Relaxed structures: CsGaTe2

The crystal structure of CsGaTe2 was changed from C2/c to P42/m or P-1. The composition was held, and the atoms and the lattice relaxed within each structure's symmetry.

CsGaTe2 (C2/c), relaxed in PBEsol (our DFT code):
{"group": "C2/c", "cell": {"a": 8.06, "b": 12.87, "c": 6.661, "beta": 114.94}, "sites": [["Cs", "4e", 0, 0.3699, 0.25], ["Ga", "4e", 0, 0.0036, 0.75], ["Te", "8f", 0.1904, 0.1161, 0.1038]]}

CsGaTe2 (C2/c), relaxed in vdW-DF3-opt2 (Quantum ESPRESSO):
{"group": "C2/c", "cell": {"a": 8.037, "b": 12.918, "c": 6.73, "beta": 116.0}, "sites": [["Cs", "4e", 0, 0.3698, 0.25], ["Ga", "4e", 0, 0.0034, 0.75], ["Te", "8f", 0.1915, 0.1176, 0.1068]]}

CsGaTe2 (C2/c), relaxed in LDA (SIESTA):
{"group": "C2/c", "cell": {"a": 7.742, "b": 12.489, "c": 6.629, "beta": 116.39}, "sites": [["Cs", "4e", 0, 0.1279, 0.25], ["Ga", "4e", 0, 0.4962, 0.75], ["Te", "8f", 0.1962, 0.3777, 0.1086]]}

CsGaTe2 (P42/m), relaxed in vdW-DF3-opt2 (Quantum ESPRESSO):
{"group": "P4_2/m", "cell": {"a": 7.884, "c": 6.679}, "sites": [["Cs", "2c", 0, 0.5, 0], ["Ga", "2e", 0, 0, 0.25], ["Te", "4j", 0.0781, 0.751, 0.5]]}

CsGaTe2 (P42/m), relaxed in r2SCAN (our DFT code):
{"group": "P4_2/m", "cell": {"a": 8.141, "c": 6.694}, "sites": [["Cs", "2c", 0, 0.5, 0], ["Ga", "2e", 0, 0, 0.25], ["Te", "4j", 0.0795, 0.7627, 0.5]]}

CsGaTe2 (P42/m), relaxed in LDA (SIESTA):
{"group": "P4_2/m", "cell": {"a": 7.603, "c": 6.526}, "sites": [["Cs", "2c", 0, 0.5, 0], ["Ga", "2e", 0, 0, 0.25], ["Te", "4j", 0.0798, 0.7421, 0.5]]}

CsGaTe2 (P-1), relaxed in vdW-DF3-opt2 (Quantum ESPRESSO):
{"group": "P-1", "cell": {"a": 6.894, "b": 7.627, "c": 7.634, "alpha": 112.01, "beta": 107.52, "gamma": 106.47}, "sites": [["Cs", "2i", 0.2161, 0.2048, 0.4216], ["Ga", "2i", 0.2496, 0.5058, 0.0003], ["Te", "2i", 0.1555, 0.6524, 0.3234], ["Te", "2i", 0.4035, 0.2223, 0.9947]]}

CsGaTe2 (P-1), relaxed in r2SCAN (our DFT code):
{"group": "P-1", "cell": {"a": 6.873, "b": 7.879, "c": 7.897, "alpha": 112.69, "beta": 105.44, "gamma": 107.2}, "sites": [["Cs", "2i", 0.2122, 0.416, 0.2037], ["Ga", "2i", 0.2506, 0, 0.5052], ["Te", "2i", 0.1506, 0.3099, 0.6486], ["Te", "2i", 0.4097, 0.9955, 0.2354]]}
